Computed properties of TiHf2TaO8 (Pmmm)

TiHf2TaO8 was derived from TiHf2NbO8 (Pmmm; itself made from TiO2 by substitution) by replacing Nb by Ta.

The geometry is from LDA (VASP, 520 eV cutoff) under symmetry constraints. Values from the machine-learned potential PET-OMat-S follow a separate relaxation.

Computing times, on virtual CPUs of a shared server
Method | k-points | One run
LDA (VASP) | 10×5×4 | 3.4 min on 2 CPUs
r2SCAN (VASP) | 10×5×4 | 4.8 min on 4 CPUs
PET-OMat-S | n/a | under 1 s on 1 CPU
One run is the wall time to compute the 12-atom cell from scratch, at fixed geometry with those k-points, plus any analysis of its bands, orbitals and charges, which differs between methods.

Property | LDA | PET-OMat-S
Formation energy (eV/atom) | −3.545 | n/a
Volume per atom (Å³) | 11.51 | 12.07
Bulk modulus (GPa) | n/a | 218

It has no band gap in LDA, and the states at the Fermi level are mainly Ti d and Ta d.

At 0 K, PET-OMat-S finds it unstable, with imaginary vibration at the zone centre (down to 53i cm⁻¹).

{"space_group": "Pmmm (No. 47)", "abc_angstrom": [3.09, 6.653, 6.719], "angles": [90, 90, 90], "sites": [["O", "2o", 0.5, 0.2982, 0], ["O", "2r", 0, 0.5, 0.3063], ["O", "2p", 0.5, 0.2028, 0.5], ["O", "2q", 0, 0, 0.1925], ["Ti", "1b", 0.5, 0, 0], ["Ta", "1h", 0.5, 0.5, 0.5], ["Hf", "1e", 0, 0.5, 0], ["Hf", "1c", 0, 0, 0.5]]}